Relaxed structures: LiGa3

Films of LiGa3 with (111) faces were cut to different thicknesses. Each has the bulk's composition, and bare surfaces. The in-plane lattice was held at the bulk's, and all atoms relaxed.

The (111) surface of LiGa3 (Pm-3m), 4.6 Å film, relaxed in PBEsol (VASP):
8
Lattice="5.6468 0 0 -2.8234 4.8903 0 0 0 15.318" pbc="T T F"
Li 2.823 1.63 6.221
Ga 0 1.609 6.549
Ga -1.43 4.086 6.549
Ga 1.43 4.086 6.549
Ga 1.394 0.805 8.769
Ga 4.253 0.805 8.769
Ga 2.823 3.281 8.769
Li 0 3.26 9.097

The (111) surface of LiGa3 (Pm-3m), 4.6 Å film, relaxed in PBE (GPAW):
8
Lattice="5.7757 0 0 -2.8879 5.0019 0 0 0 15.318" pbc="T T F"
Li 2.888 1.667 6.264
Ga 0 1.64 6.516
Ga -1.467 4.182 6.516
Ga 1.467 4.182 6.516
Ga 1.421 0.82 8.802
Ga 4.355 0.82 8.802
Ga 2.888 3.362 8.802
Li 0 3.335 9.054

The (111) surface of LiGa3 (Pm-3m), 7.0 Å film, relaxed in PBEsol (VASP):
12
Lattice="5.6468 0 0 -2.8234 4.8903 0 0 0 17.636" pbc="T T F"
Li 2.823 1.63 6.363
Ga 0 1.631 6.471
Ga -1.411 4.075 6.471
Ga 1.411 4.075 6.471
Ga 1.412 0.815 8.818
Ga 4.235 0.815 8.818
Li 0 3.26 8.818
Ga 2.823 3.26 8.818
Ga -1.411 2.446 11.165
Ga 1.411 2.446 11.165
Ga 0 4.889 11.165
Li 0 0 11.273

The (111) surface of LiGa3 (Pm-3m), 7.0 Å film, relaxed in PBE (GPAW):
12
Lattice="5.7757 0 0 -2.8879 5.0019 0 0 0 17.636" pbc="T T F"
Ga 0 1.663 6.417
Li 2.888 1.667 6.367
Ga -1.448 4.17 6.417
Ga 1.448 4.17 6.417
Ga 1.444 0.834 8.818
Ga 4.332 0.834 8.818
Li 0 3.335 8.818
Ga 2.888 3.335 8.818
Ga 2.888 0.004 11.219
Ga 1.448 2.499 11.219
Ga 4.328 2.499 11.219
Li 0 0 11.269

The (111) surface of LiGa3 (Pm-3m), 9.3 Å film, relaxed in PBEsol (VASP):
16
Lattice="5.6468 0 0 -2.8234 4.8903 0 0 0 19.954" pbc="T T F"
Li 2.823 1.63 6.292
Ga 0 1.654 6.524
Ga -1.391 4.063 6.524
Ga 1.391 4.063 6.524
Ga 1.425 0.823 8.762
Ga 4.221 0.823 8.762
Ga 2.823 3.244 8.762
Li 0 3.26 8.92
Li 0 0 11.034
Ga 2.823 0.016 11.192
Ga 1.425 2.437 11.192
Ga 4.221 2.437 11.192
Ga 0 1.606 13.43
Ga -1.432 4.087 13.43
Ga 1.432 4.087 13.43
Li 2.823 1.63 13.662

The (111) surface of LiGa3 (Pm-3m), 9.3 Å film, relaxed in PBE (GPAW):
16
Lattice="5.7757 0 0 -2.8879 5.0019 0 0 0 19.954" pbc="T T F"
Li 2.888 1.667 6.278
Ga 0 1.689 6.448
Ga -1.425 4.157 6.448
Ga 1.425 4.157 6.448
Ga 1.456 0.841 8.744
Ga 4.32 0.841 8.744
Ga 2.888 3.321 8.744
Li 0 3.335 8.895
Li 0 0 11.059
Ga 2.888 0.014 11.21
Ga 1.456 2.494 11.21
Ga 4.32 2.494 11.21
Ga 0 1.646 13.506
Ga -1.463 4.179 13.506
Ga 1.463 4.179 13.506
Li 2.888 1.667 13.676
